Computed properties of YAlCO (P63mc)

The starting structure is a calculated one, made by putting other elements into a structure from the Materials Project or the Crystallography Open Database and relaxing it with the learned potential PET-OMat.

Method
The geometry is from r2SCAN (our DFT code, 500 eV cutoff) under symmetry constraints. Values from the hybrid HSE06 (our DFT code) and PBEsol (our DFT code) follow a separate relaxation.

Computing times, on virtual CPUs of a shared AMD EPYC server
Method | k-points | One run
r2SCAN (our DFT code) | 9×9×3 | 17 s on 1 CPU
PBEsol (our DFT code) | 9×9×3 | 14 s on 1 CPU
r2SCAN (our DFT code, second run) | 9×9×3 | 15 s on 1 CPU
MS-B86bl (VASP) | 9×9×3 | not given
TPSSh (VASP) | 5×5×2 | not given
HSE06 (our DFT code) | 5×5×2 | 42 s on 1 CPU
RPA@r2SCAN (VASP) | n/a | not given
One run is the wall time to compute the 8-atom cell from scratch, at fixed geometry with those k-points, plus any analysis of its bands, orbitals and charges, which differs between methods. Semilocal runs correct the energies, forces and stresses of TPSSh (VASP) and HSE06 (our DFT code) for a coarse k-mesh, and a single run's time leaves them out. The RPA's time for a cell covers about twenty starts of its program, on the primitive cell and several k-meshes, which count as one run.

The formation energy's elemental references include diamond-cubic C. The HSE06 k-mesh is coarse, which can put its gap about 0.05 eV off.

Structure
The crystal is hexagonal (P63mc). Its primitive cell in fractional coordinates:
a, b, c = 3.44, 3.44, 10.447 Å; α, β, γ = 90°, 90°, 120°
C 0.3333 0.6667 0.649
C 0.6667 0.3333 0.149
O 0 0 0.3919
O 0 0 0.8919
Al 0 0 0.2198
Al 0 0 0.7198
Y 0.3333 0.6667 0.999
Y 0.6667 0.3333 0.499

Y has 3 C at 2.53 and 3 O at 2.28 Å; Al has 3 C at 2.12 and 1 O at 1.80 Å.

Stability
At 0 K, r2SCAN finds no imaginary vibration at the zone centre. The RPA's numerical error is about 5 meV per atom in a crystal with a clear gap and 15 in one without, or at times three times that, so it doesn't resolve smaller differences. In RPA@r2SCAN (VASP), at the r2SCAN geometry, this crystal's formation energy from the elements is −1.913 eV/atom.

Properties
Band gap (eV): r2SCAN gives 1.67, HSE06 gives 2.23, PBEsol gives 1.35
Formation energy (eV/atom): r2SCAN gives −1.882, HSE06 gives −1.778, PBEsol gives −1.691
Volume per atom (Å³): r2SCAN gives 13.38, HSE06 gives 13.29, PBEsol gives 13.20
Mean static permittivity: r2SCAN gives 17.4, PBEsol gives 18.6
Bulk modulus (GPa): HSE06 gives 165, PBEsol gives 162
Harmonic-mean electron mass (m_e): r2SCAN gives 0.486, HSE06 gives 0.467, PBEsol gives 0.470

In r2SCAN the gap is indirect; the valence edge is mainly C p; the conduction edge is mainly Y d.